Relaxed structures: InGa2NAs2

The amount of Si in InGa2NAs2 was varied, by putting it in place of one Ga atom (next to 4 As) in cells of 30 and 12 atoms. In each cell the atoms and the lattice relaxed.

InGa2NAs2 (Imm2), relaxed in LDA (CP2K):
{"group": "Imm2", "cell": {"a": 3.766, "b": 3.863, "c": 16.115}, "sites": [["As", "2b", 0, 0.5, 0.5955], ["As", "2b", 0, 0.5, 0.917], ["Ga", "2a", 0, 0, 0.0041], ["Ga", "2a", 0, 0, 0.6838], ["In", "2a", 0, 0, 0.309], ["N", "2b", 0, 0.5, 0.2406]]}

Si substituting for Ga (next to 4 As) in InGa2NAs2 (Imm2), 10% Si, relaxed in r2SCAN (our DFT code):
30
Lattice="3.8703 7.6089 0 7.7421 -3.8052 0 -1.9359 5.7071 -8.1448" pbc="T T T"
Si 5.806 1.902 -8.061
Ga 5.782 5.691 -8.122
Ga 1.958 9.527 -8.122
Ga 1.913 5.722 -8.035
Ga 5.828 9.496 -8.035
As 1.935 3.804 -6.583
As 5.805 3.768 -6.635
As 5.806 7.567 -6.6
As 1.934 7.651 -6.6
As 1.935 11.45 -6.635
Ga 3.87 7.609 -5.153
Ga 0.006 3.832 -5.131
Ga 3.864 3.777 -5.131
Ga 7.753 3.794 -5.134
Ga 7.73 7.619 -5.134
N 3.861 1.884 -4.213
N 7.752 1.919 -4.213
N 3.885 5.698 -4.238
N 7.741 5.706 -4.224
N 3.856 9.52 -4.238
In 1.909 1.902 -3.118
In 5.806 1.902 -3.104
In 1.962 5.707 -3.118
In 5.801 5.708 -3.113
In 9.682 5.704 -3.113
As 5.752 -0.007 -1.369
As 1.935 3.804 -1.379
As 5.86 3.811 -1.369
As 1.878 0.002 -1.306
As 9.734 3.801 -1.306

Si substituting for Ga (next to 4 As) in InGa2NAs2 (Imm2), 10% Si, relaxed in PBEsol (our DFT code):
30
Lattice="3.8644 7.5849 0 7.7314 -3.7938 0 -1.9335 5.6894 -8.1306" pbc="T T T"
Ga 5.771 5.67 -8.113
Ga 1.958 9.5 -8.113
Si 5.798 1.896 -8.047
Ga 1.906 5.706 -8.019
Ga 5.822 9.464 -8.019
As 1.932 3.792 -6.566
As 5.796 3.759 -6.618
As 5.798 7.538 -6.585
As 1.931 7.632 -6.585
As 1.932 11.411 -6.618
Ga 0.006 3.82 -5.114
Ga 3.859 3.765 -5.114
Ga 7.74 3.784 -5.119
Ga 3.864 7.585 -5.137
Ga 7.72 7.592 -5.119
N 3.855 1.877 -4.207
N 7.741 1.915 -4.207
N 3.879 5.68 -4.233
N 7.73 5.688 -4.218
N 3.85 9.49 -4.233
In 1.906 1.896 -3.118
In 5.798 1.896 -3.104
In 1.959 5.689 -3.118
In 5.792 5.692 -3.112
In 9.669 5.684 -3.112
As 5.739 -0.008 -1.37
As 1.932 3.792 -1.381
As 5.857 3.799 -1.37
As 1.877 0.003 -1.308
As 9.718 3.788 -1.308

Si substituting for Ga (next to 4 As) in InGa2NAs2 (Imm2), 10% Si, relaxed in HSE06 (our DFT code):
30
Lattice="3.8719 7.6077 0 7.7459 -3.8049 0 -1.937 5.7063 -8.152" pbc="T T T"
Si 5.809 1.901 -8.072
Ga 5.785 5.689 -8.135
Ga 1.959 9.527 -8.135
Ga 1.912 5.722 -8.044
Ga 5.831 9.493 -8.044
As 1.936 3.804 -6.587
As 5.808 3.764 -6.644
As 5.809 7.564 -6.605
As 1.935 7.652 -6.605
As 1.936 11.451 -6.644
Ga 3.872 7.608 -5.15
Ga 0.006 3.832 -5.128
Ga 3.866 3.776 -5.128
Ga 7.756 3.792 -5.131
Ga 7.734 7.618 -5.131
N 3.862 1.885 -4.209
N 7.756 1.918 -4.209
N 3.887 5.697 -4.234
N 7.745 5.705 -4.22
N 3.857 9.519 -4.234
In 1.908 1.901 -3.123
In 5.809 1.901 -3.109
In 1.963 5.707 -3.123
In 5.803 5.709 -3.118
In 9.687 5.702 -3.118
As 5.754 -0.008 -1.38
As 1.936 3.804 -1.391
As 5.864 3.811 -1.38
As 1.876 0.002 -1.313
As 9.741 3.8 -1.313

Si substituting for Ga (next to 4 As) in InGa2NAs2 (Imm2), 10% Si, relaxed in LDA (CP2K):
30
Lattice="3.8404 7.5431 0 7.6831 -3.7727 0 -1.9213 5.6579 -8.0824" pbc="T T T"
Ga 5.735 5.638 -8.063
Ga 1.945 9.448 -8.063
Si 5.762 1.885 -8.001
Ga 1.895 5.675 -7.971
Ga 5.786 9.412 -7.971
As 5.76 3.739 -6.579
As 1.921 11.347 -6.579
As 1.92 3.772 -6.53
As 5.761 7.497 -6.548
As 1.919 7.589 -6.548
Ga 3.835 3.745 -5.089
Ga 0.006 3.798 -5.089
Ga 7.692 3.764 -5.095
Ga 3.84 7.543 -5.111
Ga 7.672 7.55 -5.095
N 3.831 1.867 -4.183
N 7.692 1.904 -4.183
N 3.855 5.649 -4.209
N 7.682 5.657 -4.194
N 3.826 9.437 -4.209
In 1.894 1.886 -3.092
In 5.762 1.885 -3.08
In 1.946 5.657 -3.092
In 5.756 5.66 -3.086
In 9.608 5.654 -3.086
As 5.705 -0.006 -1.361
As 1.92 3.772 -1.37
As 5.819 3.777 -1.361
As 1.869 0.004 -1.302
As 9.655 3.767 -1.302

Si substituting for Ga (next to 4 As) in InGa2NAs2 (Imm2), 25% Si, relaxed in r2SCAN (our DFT code):
12
Lattice="3.8491 -3.7937 0 3.8522 3.7969 0 -1.9261 -1.8984 8.2106" pbc="T T T"
Si 0 0 0.075
Ga 3.851 0.002 0.067
As 3.85 -1.935 1.523
As 3.852 1.938 1.523
Ga 1.925 -1.897 3.054
Ga 1.926 1.898 3.057
N 1.942 -0.016 3.948
N 5.759 0.019 3.948
In 0 0 5.046
In 3.851 0.002 5.073
As -0.053 -1.89 6.869
As 3.902 -1.904 6.869

Si substituting for Ga (next to 4 As) in InGa2NAs2 (Imm2), 25% Si, relaxed in PBEsol (our DFT code):
12
Lattice="3.8457 -3.7769 0 3.8493 3.7805 0 -1.9246 -1.8903 8.1989" pbc="T T T"
Si 0 0 0.074
Ga 3.848 0.002 0.064
As 3.846 -1.924 1.528
As 3.849 1.928 1.528
Ga 1.923 -1.888 3.054
Ga 1.925 1.89 3.056
N 1.941 -0.013 3.942
N 5.754 0.017 3.942
In 0 0 5.033
In 3.848 0.002 5.064
As -0.052 -1.88 6.855
As 3.898 -1.897 6.855

Si substituting for Ga (next to 4 As) in InGa2NAs2 (Imm2), 25% Si, relaxed in HSE06 (our DFT code):
12
Lattice="3.8481 -3.7944 0 3.8512 3.7976 0 -1.9256 -1.8988 8.2133" pbc="T T T"
Si 0 0 0.071
Ga 3.85 0.002 0.064
As 3.848 -1.939 1.519
As 3.851 1.942 1.519
Ga 1.924 -1.897 3.065
Ga 1.926 1.899 3.065
N 1.941 -0.014 3.957
N 5.758 0.017 3.957
In 0 0 5.047
In 3.85 0.002 5.073
As -0.055 -1.891 6.865
As 3.903 -1.904 6.865

Si substituting for Ga (next to 4 As) in InGa2NAs2 (Imm2), 25% Si, relaxed in LDA (CP2K):
12
Lattice="3.8232 -3.7575 0 3.827 3.7614 0 -1.9135 -1.8807 8.1457" pbc="T T T"
Si 0 0 0.073
Ga 3.825 0.002 0.066
As 3.825 -1.913 1.519
As 3.826 1.917 1.519
Ga 1.912 -1.879 3.027
Ga 1.914 1.881 3.033
N 1.93 -0.014 3.915
N 5.72 0.018 3.915
In 0 0 5.006
In 3.825 0.002 5.039
As -0.049 -1.87 6.809
As 3.872 -1.888 6.809
